Relaxed structures: HfMo2ReS8

A uniaxial stress strained HfMo2ReS8 along [0001]. Positive strain is tensile. The atoms and the rest of the lattice relaxed, so that the only stress is the imposed one.

HfMo2ReS8 (P3m1), -1.5% uniaxial strain along [0001], spin-polarized, relaxed in PBE+D3(BJ) (GPAW):
{"group": "P3m1", "cell": {"a": 3.258, "c": 23.424}, "sites": [["Hf", "1a", 0, 0, 0.6226], ["Mo", "1a", 0, 0, 0.1269], ["Mo", "1c", "2/3", "1/3", 0.877], ["Re", "1c", "2/3", "1/3", 0.3738], ["S", "1a", 0, 0, 0.3111], ["S", "1a", 0, 0, 0.437], ["S", "1a", 0, 0, 0.8117], ["S", "1a", 0, 0, 0.9421], ["S", "1c", "2/3", "1/3", 0.0616], ["S", "1c", "2/3", "1/3", 0.192], ["S", "1c", "2/3", "1/3", 0.5522], ["S", "1c", "2/3", "1/3", 0.6921]]}

HfMo2ReS8 (P3m1), -3% uniaxial strain along [0001], spin-polarized, relaxed in PBE+D3(BJ) (GPAW):
{"group": "P3m1", "cell": {"a": 3.261, "c": 23.067}, "sites": [["Hf", "1a", 0, 0, 0.6229], ["Mo", "1a", 0, 0, 0.1268], ["Mo", "1c", "2/3", "1/3", 0.877], ["Re", "1c", "2/3", "1/3", 0.3736], ["S", "1a", 0, 0, 0.3101], ["S", "1a", 0, 0, 0.4376], ["S", "1a", 0, 0, 0.8109], ["S", "1a", 0, 0, 0.9429], ["S", "1c", "2/3", "1/3", 0.0607], ["S", "1c", "2/3", "1/3", 0.1927], ["S", "1c", "2/3", "1/3", 0.5516], ["S", "1c", "2/3", "1/3", 0.6932]]}

HfMo2ReS8 (P3m1), -4.5% uniaxial strain along [0001], spin-polarized, relaxed in PBE+D3(BJ) (GPAW):
{"group": "P3m1", "cell": {"a": 3.266, "c": 22.711}, "sites": [["Hf", "1a", 0, 0, 0.6232], ["Mo", "1a", 0, 0, 0.1267], ["Mo", "1c", "2/3", "1/3", 0.877], ["Re", "1c", "2/3", "1/3", 0.3734], ["S", "1a", 0, 0, 0.3093], ["S", "1a", 0, 0, 0.4382], ["S", "1a", 0, 0, 0.8101], ["S", "1a", 0, 0, 0.9437], ["S", "1c", "2/3", "1/3", 0.0598], ["S", "1c", "2/3", "1/3", 0.1933], ["S", "1c", "2/3", "1/3", 0.551], ["S", "1c", "2/3", "1/3", 0.6943]]}

HfMo2ReS8 (P3m1), -4.5% uniaxial strain along [0001], other dimensions held, spin-polarized, relaxed in PBE+D3(BJ) (GPAW):
{"group": "P3m1", "cell": {"a": 3.256, "c": 22.711}, "sites": [["Hf", "1a", 0, 0, 0.6232], ["Mo", "1a", 0, 0, 0.1267], ["Mo", "1c", "2/3", "1/3", 0.877], ["Re", "1c", "2/3", "1/3", 0.3735], ["S", "1a", 0, 0, 0.309], ["S", "1a", 0, 0, 0.4385], ["S", "1a", 0, 0, 0.81], ["S", "1a", 0, 0, 0.9438], ["S", "1c", "2/3", "1/3", 0.0597], ["S", "1c", "2/3", "1/3", 0.1935], ["S", "1c", "2/3", "1/3", 0.5508], ["S", "1c", "2/3", "1/3", 0.6944]]}
